Relaxed structures: In5GaSe3S3

Sheets with different numbers of (001) layers were taken from layered In5GaSe3S3, stacked as in the bulk. Indices refer to the conventional cell of the ordered crystal (Cm). Each sheet stands free in vacuum, and its atoms and in-plane lattice relaxed.

In5GaSe3S3 (Cm), relaxed in rVV10 (our DFT code):
{"group": "Cm", "cell": {"a": 20.731, "b": 3.97, "c": 8.506, "beta": 105.08}, "sites": [["Ga", "2a", 0.4993, 0.5, 0.0077], ["In", "2a", 0.1283, 0.5, 0.6591], ["In", "2a", 0.1666, 0.5, 0.0031], ["In", "2a", 0.2967, 0, 0.6604], ["In", "2a", 0.3342, 0, 0.0045], ["In", "2a", 0.4661, 0.5, 0.681], ["S", "2a", 0.0569, 0, 0.5247], ["S", "2a", 0.2938, 0.5, 0.1475], ["S", "2a", 0.4624, 0, 0.1288], ["Se", "2a", 0.1208, 0, 0.1588], ["Se", "2a", 0.2223, 0.5, 0.4966], ["Se", "2a", 0.3946, 0, 0.5085]]}

In5GaSe3S3 (Cm), relaxed in r2SCAN+D3(BJ) (our DFT code):
{"group": "Cm", "cell": {"a": 20.284, "b": 3.886, "c": 8.563, "beta": 104.72}, "sites": [["Ga", "2a", 0.0007, 0, 0.9963], ["In", "2a", 0.0332, 0, 0.3141], ["In", "2a", 0.1666, 0.5, 0.0009], ["In", "2a", 0.2033, 0.5, 0.3363], ["In", "2a", 0.3337, 0, 0.0006], ["In", "2a", 0.371, 0, 0.336], ["S", "2a", 0.0384, 0.5, 0.8797], ["S", "2a", 0.2068, 0, 0.8597], ["S", "2a", 0.4422, 0.5, 0.468], ["Se", "2a", 0.1045, 0.5, 0.4822], ["Se", "2a", 0.2772, 0, 0.4964], ["Se", "2a", 0.3799, 0.5, 0.8491]]}

In5GaSe3S3 (Cm), relaxed in r2SCAN+D3(BJ)-ATM (our DFT code):
{"group": "Cm", "cell": {"a": 20.303, "b": 3.89, "c": 8.601, "beta": 104.63}, "sites": [["Ga", "2a", 0.0008, 0, 0.997], ["In", "2a", 0.0331, 0, 0.3136], ["In", "2a", 0.1668, 0.5, 0.0018], ["In", "2a", 0.2033, 0.5, 0.3359], ["In", "2a", 0.3338, 0, 0.0009], ["In", "2a", 0.3708, 0, 0.335], ["S", "2a", 0.0386, 0.5, 0.8813], ["S", "2a", 0.207, 0, 0.8611], ["S", "2a", 0.4419, 0.5, 0.4663], ["Se", "2a", 0.1043, 0.5, 0.4808], ["Se", "2a", 0.2771, 0, 0.4952], ["Se", "2a", 0.3801, 0.5, 0.8503]]}

A sheet of In5GaSe3S3 (Cm), 1 layer, relaxed in HSE06+D3 (VASP):
12
Lattice="3.8873 0 0 -1.9437 10.1321 0 0 0 18.4397" pbc="T T F"
Se 1.944 3.415 6.507
Se 0 6.898 6.663
S 0 0.04 6.794
In 0 4.56 7.834
In 1.944 1.19 7.881
In 1.944 7.986 8.041
In 0 4.577 10.62
In 1.944 1.205 10.667
Ga 1.944 7.952 10.681
S 0 6.914 11.624
S 1.944 3.478 11.804
Se 1.944 10.079 11.926

A sheet of In5GaSe3S3 (Cm), 1 layer, relaxed in rVV10 (our DFT code):
12
Lattice="3.9569 0 0 -1.9784 10.3003 0 0 0 18.4397" pbc="T T F"
Se 1.978 3.47 6.443
Se 0 7.017 6.606
S 0 0.039 6.748
In 0 4.636 7.809
In 1.978 1.21 7.862
In 1.978 8.116 8.029
In 0 4.653 10.637
In 1.979 1.226 10.689
Ga 1.979 8.084 10.705
S 0 7.028 11.671
S 1.979 3.539 11.856
Se 1.979 10.245 11.986

A sheet of In5GaSe3S3 (Cm), 1 layer, relaxed in r2SCAN+D3(BJ) (our DFT code):
12
Lattice="3.8843 0 0 -1.9421 10.1151 0 0 0 18.4397" pbc="T T F"
Se 1.942 3.409 6.492
Se 0 6.89 6.66
S 0 0.037 6.783
In 0 4.551 7.832
In 1.942 1.19 7.881
In 1.942 7.973 8.054
In 0 4.567 10.614
In 1.942 1.202 10.663
Ga 1.942 7.942 10.684
S 0 6.905 11.627
S 1.942 3.473 11.817
Se 1.942 10.06 11.933

A sheet of In5GaSe3S3 (Cm), 1 layer, relaxed in r2SCAN+D3(BJ)-ATM (our DFT code):
12
Lattice="3.8859 0 0 -1.9429 10.1196 0 0 0 18.4397" pbc="T T F"
Se 1.943 3.41 6.493
Se 0 6.893 6.661
S 0 0.037 6.784
In 0 4.553 7.832
In 1.943 1.19 7.881
In 1.943 7.976 8.053
In 0 4.569 10.614
In 1.943 1.203 10.663
Ga 1.943 7.945 10.684
S 0 6.908 11.626
S 1.943 3.474 11.816
Se 1.943 10.064 11.933

A sheet of In5GaSe3S3 (Cm), 2 layers, relaxed in HSE06+D3 (VASP):
24
Lattice="3.8876 0 0 -1.9438 10.1395 0 0 0 26.6533" pbc="T T F"
Se 1.944 3.419 6.389
Se 0 6.9 6.536
S 0 0.037 6.674
In 0 4.566 7.716
In 1.944 1.192 7.757
In 1.944 7.986 7.915
In 1.944 1.21 10.54
In 0 4.589 10.503
Ga 1.944 7.95 10.554
S 0 6.923 11.508
S 1.944 3.482 11.677
Se 1.944 10.082 11.784
Se 1.944 1.258 14.869
Se 0 4.738 14.997
S 1.944 8.011 15.123
In 0 2.41 16.183
In 0 9.158 16.213
In 1.944 5.827 16.371
In 0 2.419 18.965
Ga 1.944 5.793 19.012
In 0 9.177 18.999
S 0 4.758 19.96
S 1.944 1.311 20.14
Se 1.944 7.919 20.258

A sheet of In5GaSe3S3 (Cm), 2 layers, relaxed in rVV10 (our DFT code):
24
Lattice="3.9631 0 0 -1.9816 10.3275 0 0 0 26.6533" pbc="T T F"
Se 1.981 3.487 6.435
Se -0.001 7.031 6.592
S -0.001 0.029 6.736
In 1.981 1.214 7.833
In 0 4.651 7.804
In 1.981 8.127 8.014
In 0 4.681 10.636
In 1.981 1.236 10.655
Ga 1.981 8.092 10.693
S -0.001 7.052 11.68
S 1.981 3.549 11.837
Se 1.981 10.27 11.937
Se 1.982 1.287 14.719
Se 0 4.829 14.824
S 1.982 8.152 14.957
In 0 2.465 16.065
In 0 9.321 16.079
In 1.982 5.93 16.243
In 0.001 2.465 18.887
Ga 1.982 5.9 18.924
In 0.001 9.345 18.908
S 0.001 4.85 19.899
S 1.982 1.332 20.083
Se 1.982 8.065 20.203

A sheet of In5GaSe3S3 (Cm), 2 layers, relaxed in r2SCAN+D3(BJ) (our DFT code):
24
Lattice="3.8855 0 0 -1.9427 10.1273 0 0 0 26.6533" pbc="T T F"
Se 1.943 3.42 6.455
Se 0 6.897 6.617
S 0 0.033 6.745
In 1.943 1.194 7.832
In 0 4.561 7.799
In 1.942 7.976 8.011
In 1.943 1.213 10.609
In 0 4.587 10.583
Ga 1.943 7.942 10.642
S 0 6.921 11.601
S 1.943 3.481 11.771
Se 1.943 10.072 11.862
Se 1.943 1.257 14.784
Se 0 4.733 14.91
S 1.943 7.991 15.024
In 0 2.408 16.107
In 0 9.141 16.126
In 1.943 5.815 16.301
In 0 2.412 18.884
Ga 1.943 5.787 18.935
In 0 9.162 18.909
S 0 4.755 19.884
S 1.943 1.304 20.071
Se 1.943 7.907 20.181

A sheet of In5GaSe3S3 (Cm), 2 layers, relaxed in r2SCAN+D3(BJ)-ATM (our DFT code):
24
Lattice="3.888 0 0 -1.944 10.1335 0 0 0 26.6533" pbc="T T F"
Se 1.944 3.42 6.432
Se 0 6.9 6.593
S 0 0.032 6.722
In 1.944 1.193 7.809
In 0 4.562 7.774
In 1.944 7.98 7.987
In 1.944 1.212 10.588
In 0 4.588 10.559
Ga 1.944 7.947 10.619
S 0 6.924 11.576
S 1.944 3.482 11.748
Se 1.944 10.076 11.842
Se 1.944 1.259 14.803
Se 0 4.738 14.934
S 1.944 7.998 15.049
In 0 2.41 16.128
In 0 9.149 16.15
In 1.944 5.821 16.325
In 0 2.414 18.906
In 0 9.169 18.934
Ga 1.944 5.792 18.959
S 0 4.758 19.907
S 1.944 1.307 20.094
Se 1.944 7.913 20.205
